Relaxed structures from a DFT study of Ta on Si's site in SiC (F-43m)

They can include metastable forms, forms that only their symmetry keeps from distorting, and reference structures, such as a clean host or a free molecule. Many lattices were held, and may come from another functional.

A supercell with the defect (32 C, 31 Si and 1 Ta atoms, charge +1), relaxed in r2SCAN:
64
Lattice="0 8.7081 0 -8.7081 0 0 0 0 8.7081" pbc="T T T"
Si -4.354 0 0
Ta 0 0.001 0
Si -2.209 2.21 0.009
Si -4.354 4.355 0
Si 0 4.355 0
Si -6.499 6.5 0.009
C -3.268 1.091 1.09
C -5.431 3.277 1.092
C -1.09 3.269 1.09
C -7.618 5.44 1.09
C -3.276 5.432 1.092
C -5.439 7.619 1.09
C -7.544 1.165 1.164
C -1.164 7.544 1.164
Si -2.209 0.009 2.209
Si -4.354 2.183 2.182
Si -0.008 2.21 2.209
Si -6.526 4.355 2.182
Si -2.182 4.354 2.182
Si -8.699 6.5 2.209
Si -4.354 6.526 2.182
Si -6.499 8.7 2.209
C -5.431 1.092 3.277
C -1.09 1.091 3.269
C -7.616 3.277 3.277
C -3.266 3.267 3.267
C -5.441 5.442 3.267
C -1.091 5.432 3.277
C -7.618 7.619 3.269
C -3.276 7.617 3.277
Si -4.354 0 4.354
Si 0 0 4.354
Si -6.526 2.183 4.354
Si -2.182 2.183 4.354
Si -4.354 4.355 4.354
Si 0 4.355 4.354
Si -6.526 6.526 4.354
Si -2.182 6.526 4.354
C -7.618 1.091 5.44
C -3.276 1.092 5.432
C -5.441 3.267 5.441
C -1.091 3.277 5.432
C -7.616 5.432 5.432
C -3.266 5.442 5.441
C -5.431 7.617 5.432
C -1.09 7.619 5.44
Si -6.499 0.009 6.499
Si -8.699 2.21 6.499
Si -4.354 2.183 6.526
Si -6.526 4.354 6.526
Si -2.182 4.355 6.526
Si -4.354 6.526 6.526
Si -0.008 6.5 6.499
Si -2.209 8.7 6.499
C -1.164 1.165 7.544
C -7.544 7.545 7.544
C -5.439 1.091 7.618
C -7.618 3.269 7.618
C -3.276 3.277 7.617
C -5.431 5.432 7.617
C -1.09 5.44 7.618
C -3.268 7.619 7.618
Si -6.499 2.21 8.7
Si -2.209 6.5 8.7

A supercell with the defect (108 C, 107 Si and 1 Ta atoms, charge +1), relaxed in r2SCAN:
216
Lattice="0 13.0622 0 -13.0622 0 0 0 0 13.0622" pbc="T T T"
Si -8.7 0 0
Si -4.362 0 0
Si -6.531 2.18 0
Si -2.214 2.214 0.009
Si -4.365 4.365 0.002
Si 0 4.362 0
Si -10.883 6.531 0
Si -6.531 6.531 0
Si -2.18 6.531 0
Si -8.697 8.697 0.002
Si 0 8.701 0
Si -10.849 10.848 0.009
Si -6.531 10.883 0
C -7.619 1.089 1.089
C -3.27 1.09 1.091
C -9.78 3.282 1.092
C -5.445 3.268 1.09
C -1.091 3.27 1.091
C -11.973 5.443 1.089
C -7.616 5.446 1.09
C -3.268 5.445 1.09
C -9.794 7.617 1.09
C -5.446 7.616 1.09
C -1.089 7.619 1.089
C -11.972 9.792 1.091
C -7.617 9.794 1.09
C -3.281 9.781 1.092
C -9.792 11.972 1.091
C -5.443 11.973 1.089
C -11.897 1.165 1.168
C -1.163 11.899 1.163
Si -6.531 0 2.18
Si -2.213 0.009 2.213
Si -8.699 2.181 2.181
Si -4.363 2.183 2.183
Si -0.009 2.214 2.214
Si -10.881 4.363 2.181
Si -6.531 4.357 2.18
Si -2.183 4.363 2.183
Si -8.705 6.531 2.18
Si -4.357 6.531 2.18
Si 0 6.531 2.18
Si -10.879 8.7 2.183
Si -6.531 8.705 2.18
Si -2.181 8.7 2.181
Si -13.053 10.85 2.213
Si -8.7 10.879 2.183
Si -4.363 10.881 2.181
Si -10.849 13.053 2.214
C -9.78 1.092 3.282
C -5.445 1.089 3.268
C -1.091 1.09 3.27
C -11.97 3.282 3.282
C -7.618 3.268 3.268
C -3.267 3.267 3.267
C -9.794 5.445 3.268
C -5.443 5.443 3.267
C -1.09 5.445 3.268
C -11.973 7.617 3.268
C -7.619 7.619 3.267
C -3.268 7.618 3.268
C -9.795 9.795 3.267
C -5.445 9.794 3.268
C -1.092 9.781 3.281
C -11.972 11.971 3.27
C -7.617 11.973 3.268
C -3.281 11.97 3.281
Si -4.365 0.001 4.365
Si 0 0 4.362
Si -10.881 2.181 4.363
Si -6.531 2.18 4.357
Si -2.183 2.183 4.363
Si -8.706 4.357 4.356
Si -4.357 4.357 4.357
Si -0.002 4.365 4.365
Si -10.882 6.531 4.357
Si -6.531 6.531 4.356
Si -2.18 6.531 4.357
Si -13.061 8.698 4.365
Si -8.705 8.706 4.357
Si -4.356 8.706 4.356
Si -10.879 10.879 4.363
Si -6.531 10.883 4.357
Si -2.181 10.881 4.363
Si -8.697 13.061 4.365
C -11.973 1.089 5.443
C -7.616 1.09 5.447
C -3.268 1.089 5.445
C -9.794 3.268 5.445
C -5.443 3.267 5.443
C -1.09 3.268 5.445
C -11.972 5.446 5.447
C -7.619 5.443 5.443
C -3.267 5.443 5.443
C -9.795 7.619 5.443
C -5.443 7.619 5.443
C -1.09 7.616 5.446
C -11.973 9.794 5.445
C -7.619 9.795 5.443
C -3.268 9.794 5.445
C -9.794 11.973 5.445
C -5.446 11.972 5.446
C -1.089 11.973 5.443
Si -10.883 0 6.531
Si -6.531 0 6.531
Si -2.18 0 6.531
Si -8.705 2.18 6.531
Si -4.357 2.18 6.531
Si 0 2.18 6.531
Si -10.882 4.357 6.531
Si -6.531 4.356 6.531
Si -2.18 4.357 6.531
Si -8.706 6.531 6.531
Si -4.356 6.531 6.531
Si 0 6.531 6.531
Si -10.882 8.705 6.531
Si -6.531 8.706 6.531
Si -2.18 8.705 6.531
Si -8.705 10.883 6.531
Si -4.357 10.883 6.531
Si 0 10.883 6.531
C -9.794 1.089 7.617
C -5.447 1.09 7.616
C -1.089 1.089 7.619
C -11.973 3.268 7.617
C -7.619 3.267 7.619
C -3.268 3.268 7.618
C -9.795 5.443 7.619
C -5.443 5.443 7.619
C -1.09 5.446 7.616
C -11.972 7.616 7.616
C -7.619 7.619 7.619
C -3.267 7.619 7.619
C -9.794 9.794 7.618
C -5.443 9.795 7.619
C -1.09 9.794 7.617
C -11.973 11.973 7.619
C -7.616 11.972 7.616
C -3.268 11.973 7.617
Si -8.697 0.002 8.697
Si 0 0 8.7
Si -10.879 2.183 8.7
Si -6.531 2.18 8.705
Si -2.181 2.181 8.699
Si -13.061 4.365 8.697
Si -8.705 4.357 8.705
Si -4.356 4.357 8.706
Si -10.882 6.531 8.705
Si -6.531 6.531 8.706
Si -2.18 6.531 8.705
Si -8.706 8.706 8.706
Si -4.357 8.706 8.705
Si -0.002 8.697 8.697
Si -10.881 10.881 8.699
Si -6.531 10.883 8.705
Si -2.183 10.879 8.7
Si -4.365 13.061 8.697
C -11.972 1.09 9.793
C -7.617 1.089 9.794
C -3.282 1.092 9.78
C -9.795 3.267 9.795
C -5.445 3.268 9.794
C -1.092 3.282 9.78
C -11.973 5.445 9.794
C -7.619 5.443 9.795
C -3.268 5.445 9.794
C -9.794 7.617 9.794
C -5.443 7.619 9.795
C -1.09 7.617 9.794
C -11.97 9.78 9.78
C -7.618 9.794 9.794
C -3.267 9.795 9.795
C -9.78 11.97 9.78
C -5.445 11.973 9.794
C -1.091 11.972 9.792
Si -10.848 0.009 10.848
Si -13.054 2.214 10.848
Si -0.009 10.848 10.849
Si -2.214 13.053 10.849
Si -6.531 0 10.883
Si -8.7 2.183 10.879
Si -4.363 2.181 10.881
Si -10.879 4.363 10.879
Si -6.531 4.357 10.882
Si -2.181 4.363 10.881
Si -8.705 6.531 10.882
Si -4.357 6.531 10.882
Si 0 6.531 10.883
Si -10.881 8.699 10.881
Si -6.531 8.705 10.882
Si -2.183 8.7 10.879
Si -8.699 10.881 10.881
Si -4.363 10.879 10.879
C -1.168 1.165 11.897
C -11.897 11.894 11.897
C -9.793 1.09 11.972
C -5.443 1.089 11.973
C -11.972 3.27 11.972
C -7.617 3.268 11.973
C -3.282 3.282 11.97
C -9.794 5.445 11.973
C -5.447 5.446 11.972
C -1.089 5.443 11.973
C -11.973 7.619 11.973
C -7.616 7.616 11.972
C -3.268 7.617 11.973
C -9.78 9.78 11.97
C -5.445 9.794 11.973
C -1.091 9.792 11.972
C -7.619 11.973 11.973
C -3.27 11.971 11.972
Ta -13.06 0.003 13.06
Si -10.848 2.214 13.054
Si -8.697 4.365 13.061
Si -4.365 8.698 13.061
Si -2.213 10.85 13.053

A supercell with the defect (32 C, 31 Si and 1 Ta atoms, charge +1), relaxed in HSE06 with r2SCAN's correction to the forces for the k-mesh:
64
Lattice="0 8.6873 0 -8.6873 0 0 0 0 8.6873" pbc="T T T"
Si -2.203 2.205 0.008
Si -4.343 4.345 -0.001
Si -6.482 6.484 0.008
C -3.262 1.087 1.088
C -5.42 3.268 1.09
C -1.088 3.26 1.088
C -7.601 5.426 1.088
C -3.27 5.418 1.09
C -5.427 7.599 1.088
C -7.528 1.159 1.161
C -1.161 7.526 1.161
Si -2.203 0.01 2.203
Si -4.343 2.178 2.176
Si -0.008 2.205 2.203
Si -6.509 4.344 2.176
Si -2.176 4.345 2.176
Si -8.677 6.484 2.203
Si -4.343 6.511 2.176
Si -6.482 8.679 2.203
C -5.42 1.088 3.27
C -1.088 1.087 3.262
C -7.599 3.268 3.27
C -3.26 3.258 3.26
C -5.429 5.427 3.26
C -1.09 5.418 3.27
C -7.601 7.599 3.262
C -3.27 7.597 3.27
Si -8.686 0.001 4.343
Si -4.343 0.001 4.343
Si -6.509 2.178 4.343
Si -2.176 2.178 4.343
Si -8.686 4.345 4.343
Si -4.343 4.345 4.343
Si -6.509 6.511 4.343
Si -2.176 6.511 4.343
C -7.601 1.087 5.428
C -3.27 1.088 5.42
C -5.429 3.258 5.429
C -1.09 3.268 5.42
C -7.599 5.418 5.42
C -3.26 5.427 5.429
C -5.42 7.597 5.42
C -1.088 7.599 5.427
Si -6.482 0.01 6.482
Si -8.677 2.205 6.482
Si -4.343 2.178 6.509
Si -6.509 4.345 6.509
Si -2.176 4.344 6.509
Si -4.343 6.511 6.509
Si -0.008 6.484 6.482
Si -2.203 8.679 6.482
C -1.161 1.159 7.528
C -7.528 7.527 7.528
C -5.428 1.087 7.601
C -7.601 3.26 7.601
C -3.27 3.268 7.599
C -5.42 5.418 7.599
C -1.088 5.426 7.601
C -3.262 7.599 7.601
Si -4.343 0.001 8.686
Ta 0.001 0.001 8.686
Si -6.482 2.205 8.677
Si -8.686 4.345 8.686
Si -2.203 6.484 8.677

A supercell with the defect (32 C, 31 Si and 1 Ta atoms, charge +1), relaxed in PBEsol with r2SCAN's correction to the forces for the k-mesh:
64
Lattice="0 8.7165 0 -8.7165 0 0 0 0 8.7165" pbc="T T T"
Si -4.357 0.001 -0.001
Si -2.21 2.211 0.01
Si 0.001 4.359 -0.001
Si -6.505 6.507 0.01
C -3.273 1.09 1.092
C -5.438 3.278 1.094
C -1.092 3.271 1.092
C -7.626 5.443 1.092
C -3.28 5.437 1.094
C -5.445 7.624 1.092
C -7.554 1.163 1.166
C -1.162 7.554 1.162
Si -2.209 0.012 2.209
Si -4.358 2.185 2.183
Si -0.01 2.211 2.21
Si -6.531 4.359 2.183
Si -2.183 4.36 2.183
Si -8.704 6.508 2.209
Si -4.357 6.533 2.183
Si -6.505 8.706 2.21
C -5.438 1.092 3.28
C -1.092 1.09 3.273
C -7.625 3.278 3.28
C -3.271 3.269 3.271
C -5.447 5.446 3.271
C -1.094 5.437 3.28
C -7.626 7.624 3.273
C -3.28 7.623 3.28
Si -4.357 0.001 4.357
Si 0.001 0.001 4.357
Si -6.531 2.185 4.357
Si -2.183 2.185 4.358
Si -8.716 4.359 4.357
Si -4.357 4.359 4.357
Si -6.531 6.533 4.358
Si -2.183 6.533 4.357
C -7.626 1.09 5.445
C -3.28 1.092 5.438
C -5.447 3.269 5.447
C -1.094 3.278 5.438
C -7.625 5.436 5.438
C -3.271 5.446 5.447
C -5.438 7.623 5.438
C -1.092 7.624 5.445
Si -6.505 0.012 6.505
Si -8.705 2.211 6.505
Si -4.357 2.185 6.531
Si -6.531 4.359 6.531
Si -2.183 4.359 6.531
Si -4.358 6.533 6.532
Si -0.01 6.507 6.505
Si -2.21 8.706 6.505
C -5.445 1.09 7.626
C -1.166 1.163 7.554
C -7.626 3.271 7.626
C -3.28 3.278 7.625
C -5.438 5.436 7.625
C -1.092 5.443 7.626
C -7.554 7.55 7.554
C -3.273 7.624 7.626
Ta -8.714 0.003 8.714
Si -6.505 2.211 8.705
Si -4.357 4.359 8.716
Si -2.209 6.508 8.704
